Relaxed structures: Cu2CdGeTe4

In Cu2CdGeTe4, a fraction x of the Cu atoms was replaced by Ag. Every composition used one cell of 8 atoms with 2 of these sites, and the atoms and the lattice relaxed.

Cu2CdGeTe4 (I-42m), relaxed in rev-vdW-DF2 (VASP):
{"group": "I-42m", "cell": {"a": 6.207, "c": 12.032}, "sites": [["Cd", "2a", 0, 0, 0], ["Cu", "4d", 0, 0.5, 0.25], ["Ge", "2b", 0, 0, 0.5], ["Te", "8i", 0.2372, 0.2372, 0.6385]]}

Cu2CdGeTe4 (I-42m), relaxed in r2SCAN-L (VASP):
{"group": "I-42m", "cell": {"a": 6.21, "c": 12.027}, "sites": [["Cd", "2a", 0, 0, 0], ["Cu", "4d", 0, 0.5, 0.25], ["Ge", "2b", 0, 0, 0.5], ["Te", "8i", 0.2355, 0.2355, 0.6377]]}

Cu2CdGeTe4 (I-42m), relaxed in r2SCAN+D3(BJ)-ATM+SOC (our DFT code):
{"group": "I-42m", "cell": {"a": 6.153, "c": 11.955}, "sites": [["Cd", "2a", 0, 0, 0], ["Cu", "4d", 0, 0.5, 0.25], ["Ge", "2b", 0, 0, 0.5], ["Te", "8i", 0.2363, 0.2363, 0.6377]]}

Cu2CdGeTe4 (I-42m), relaxed in HISS (our DFT code):
{"group": "I-42m", "cell": {"a": 6.17, "c": 11.988}, "sites": [["Cd", "2a", 0, 0, 0], ["Cu", "4d", 0, 0.5, 0.25], ["Ge", "2b", 0, 0, 0.5], ["Te", "8i", 0.2334, 0.2334, 0.6343]]}

Cu2CdGeTe4 (I-42m), relaxed in LDA (SIESTA):
{"group": "I-42m", "cell": {"a": 6.124, "c": 11.863}, "sites": [["Cd", "2a", 0, 0, 0], ["Cu", "4d", 0, 0.5, 0.25], ["Ge", "2b", 0, 0, 0.5], ["Te", "8i", 0.2394, 0.2394, 0.6386]]}

CuAgCdGeTe4 (I-4), relaxed in PBEsol (our DFT code):
{"group": "I-4", "cell": {"a": 6.254, "c": 12.073}, "sites": [["Ag", "2d", 0, 0.5, 0.75], ["Cd", "2a", 0, 0, 0], ["Cu", "2c", 0, 0.5, 0.25], ["Ge", "2b", 0, 0, 0.5], ["Te", "8g", 0.2237, 0.7508, 0.3669]]}

CuAgCdGeTe4 (I-4), relaxed in rev-vdW-DF2 (VASP):
{"group": "I-4", "cell": {"a": 6.332, "c": 12.202}, "sites": [["Ag", "2d", 0, 0.5, 0.75], ["Cd", "2a", 0, 0, 0], ["Cu", "2c", 0, 0.5, 0.25], ["Ge", "2b", 0, 0, 0.5], ["Te", "8g", 0.2233, 0.7514, 0.3672]]}

CuAgCdGeTe4 (I-4), relaxed in r2SCAN-L (VASP):
{"group": "I-4", "cell": {"a": 6.341, "c": 12.246}, "sites": [["Ag", "2d", 0, 0.5, 0.75], ["Cd", "2a", 0, 0, 0], ["Cu", "2c", 0, 0.5, 0.25], ["Ge", "2b", 0, 0, 0.5], ["Te", "8g", 0.2201, 0.7521, 0.3687]]}

CuAgCdGeTe4 (I-4), relaxed in r2SCAN+D3(BJ)-ATM+SOC (our DFT code):
{"group": "I-4", "cell": {"a": 6.282, "c": 12.152}, "sites": [["Ag", "2d", 0, 0.5, 0.75], ["Cd", "2a", 0, 0, 0], ["Cu", "2c", 0, 0.5, 0.25], ["Ge", "2b", 0, 0, 0.5], ["Te", "8g", 0.2215, 0.7517, 0.3684]]}

CuAgCdGeTe4 (I-4), relaxed in HISS (our DFT code):
{"group": "I-4", "cell": {"a": 6.27, "c": 12.276}, "sites": [["Ag", "2d", 0, 0.5, 0.75], ["Cd", "2a", 0, 0, 0], ["Cu", "2c", 0, 0.5, 0.25], ["Ge", "2b", 0, 0, 0.5], ["Te", "8g", 0.2201, 0.7553, 0.3716]]}

CuAgCdGeTe4 (I-4), relaxed in HSE06 (our DFT code):
{"group": "I-4", "cell": {"a": 6.306, "c": 12.301}, "sites": [["Ag", "2d", 0, 0.5, 0.75], ["Cd", "2a", 0, 0, 0], ["Cu", "2c", 0, 0.5, 0.25], ["Ge", "2b", 0, 0, 0.5], ["Te", "8g", 0.2206, 0.7548, 0.3706]]}

CuAgCdGeTe4 (I-4), relaxed in LDA (SIESTA):
{"group": "I-4", "cell": {"a": 6.241, "c": 12.031}, "sites": [["Ag", "2d", 0, 0.5, 0.75], ["Cd", "2a", 0, 0, 0], ["Cu", "2c", 0, 0.5, 0.25], ["Ge", "2b", 0, 0, 0.5], ["Te", "8g", 0.2263, 0.7495, 0.3669]]}

Ag2CdGeTe4 (I-42m), relaxed in rev-vdW-DF2 (VASP):
{"group": "I-42m", "cell": {"a": 6.387, "c": 12.682}, "sites": [["Ag", "4d", 0, 0.5, 0.25], ["Cd", "2a", 0, 0, 0], ["Ge", "2b", 0, 0, 0.5], ["Te", "8i", 0.2348, 0.2348, 0.626]]}

Ag2CdGeTe4 (I-42m), relaxed in r2SCAN-L (VASP):
{"group": "I-42m", "cell": {"a": 6.378, "c": 12.841}, "sites": [["Ag", "4d", 0, 0.5, 0.25], ["Cd", "2a", 0, 0, 0], ["Ge", "2b", 0, 0, 0.5], ["Te", "8i", 0.2328, 0.2328, 0.6236]]}

Ag2CdGeTe4 (I-42m), relaxed in r2SCAN+D3(BJ)-ATM+SOC (our DFT code):
{"group": "I-42m", "cell": {"a": 6.332, "c": 12.701}, "sites": [["Ag", "4d", 0, 0.5, 0.25], ["Cd", "2a", 0, 0, 0], ["Ge", "2b", 0, 0, 0.5], ["Te", "8i", 0.2338, 0.2338, 0.6243]]}

Ag2CdGeTe4 (I-42m), relaxed in LDA (SIESTA):
{"group": "I-42m", "cell": {"a": 6.29, "c": 12.491}, "sites": [["Ag", "4d", 0, 0.5, 0.25], ["Cd", "2a", 0, 0, 0], ["Ge", "2b", 0, 0, 0.5], ["Te", "8i", 0.2376, 0.2376, 0.6266]]}
